WMoSTe3 (P-3m1)

The starting structure is that of MoTe2 (P6_3/mmc), with 1/2 of the Mo replaced by W and 1/4 of the Te replaced by S in one ordered arrangement.

Method
Structure relaxed by rev-vdW-DF2 in the program VASP.

Computing times, on virtual CPUs of a shared server
Method | k-points | One run
rev-vdW-DF2 (VASP) | 10×10×1 | not given
r2SCAN (GPAW) | 10×10×1 | 10 min on 6 CPUs
One run is the wall time to compute the 12-atom cell from scratch, at fixed geometry with those k-points, plus any analysis of its bands, orbitals and charges, which differs between methods.

The formation energy's elemental references include the S8 molecule.

Properties
Formation energy (eV/atom): rev-vdW-DF2 gives −0.296
Volume per atom (Å³): rev-vdW-DF2 gives 23.38

It has no band gap in rev-vdW-DF2.

Structure
data_WMoSTe3
_symmetry_space_group_name_H-M 'P-3m1'
_symmetry_Int_Tables_number 164
_cell_length_a 3.441
_cell_length_b 3.441
_cell_length_c 27.359
_cell_angle_alpha 90
_cell_angle_beta 90
_cell_angle_gamma 120
loop_
_atom_site_label
_atom_site_fract_x
_atom_site_fract_y
_atom_site_fract_z
S1 0.3333 0.6667 0.0544
Mo1 0.6667 0.3333 0.1072
Te1 0.6667 0.3333 0.3014
Te2 0.3333 0.6667 0.1758
Te3 0.6667 0.3333 0.4375
W1 0.3333 0.6667 0.3694